Pt3NiSi4 (Cm)

The starting structure is that of PtSi (Pnma), with 1/4 of the Pt replaced by Ni in one ordered arrangement.

We optimised the atoms and lattice with plane-wave r2SCAN in VASP, keeping the symmetry. For comparison we relaxed it with PBEsol (VASP) and the machine-learned potential PET-OMat-S.

Computing times, on virtual CPUs of a shared Intel Xeon server
Method | k-points | One run
r2SCAN (VASP) | 6×6×6 | not given
r2SCAN (GPAW) | 6×6×6 | 13 min on 8 CPUs
PBEsol (VASP) | 6×6×6 | not given
revTPSS (VASP) | 6×6×6 | not given
PET-OMat-S | n/a | under 1 s on 1 CPU
One run is the wall time to compute the 16-atom cell from scratch, at fixed geometry with those k-points, plus any analysis of its bands, orbitals and charges, which differs between methods.

The properties listed below are for a state with no moment on Ni. The density of states is a broadened average over interpolated bands, and can be 20% or more from the value at the Fermi level itself.

The crystal is monoclinic (Cm). Its primitive cell in fractional coordinates:
a, b, c = 6.532, 6.532, 5.89 Å; α, β, γ = 89.93°, 89.93°, 65.59°
Si 0.973 0.4514 0.0888
Si 0.5359 0.5359 0.9102
Si 0.7323 0.1988 0.407
Si 0.7926 0.7926 0.5664
Si 0.4514 0.973 0.0888
Si 0.0357 0.0357 0.9467
Si 0.1988 0.7323 0.407
Si 0.2832 0.2832 0.5796
Ni 0.1237 0.1237 0.3062
Ni 0.8747 0.8747 0.1959
Pt 0.8814 0.365 0.6866
Pt 0.6301 0.6301 0.2981
Pt 0.1182 0.6285 0.8146
Pt 0.3754 0.3754 0.203
Pt 0.365 0.8814 0.6866
Pt 0.6285 0.1182 0.8146

Property | Method and value
Formation energy (eV/atom) | r2SCAN gives −0.639, PBEsol gives −0.704, PET-OMat-S gives −0.616
Volume per atom (Å³) | r2SCAN gives 14.30, PBEsol gives 14.12, PET-OMat-S gives 14.54
Bulk modulus (GPa) | PET-OMat-S gives 170
Density of states within 0.4 eV of E_F (states/eV per atom) | r2SCAN gives 0.23, PBEsol gives 0.24

It has no band gap in r2SCAN, and the states at the Fermi level are mainly Pt d and Ni d.

At 0 K, PET-OMat-S finds no imaginary vibration at the zone centre.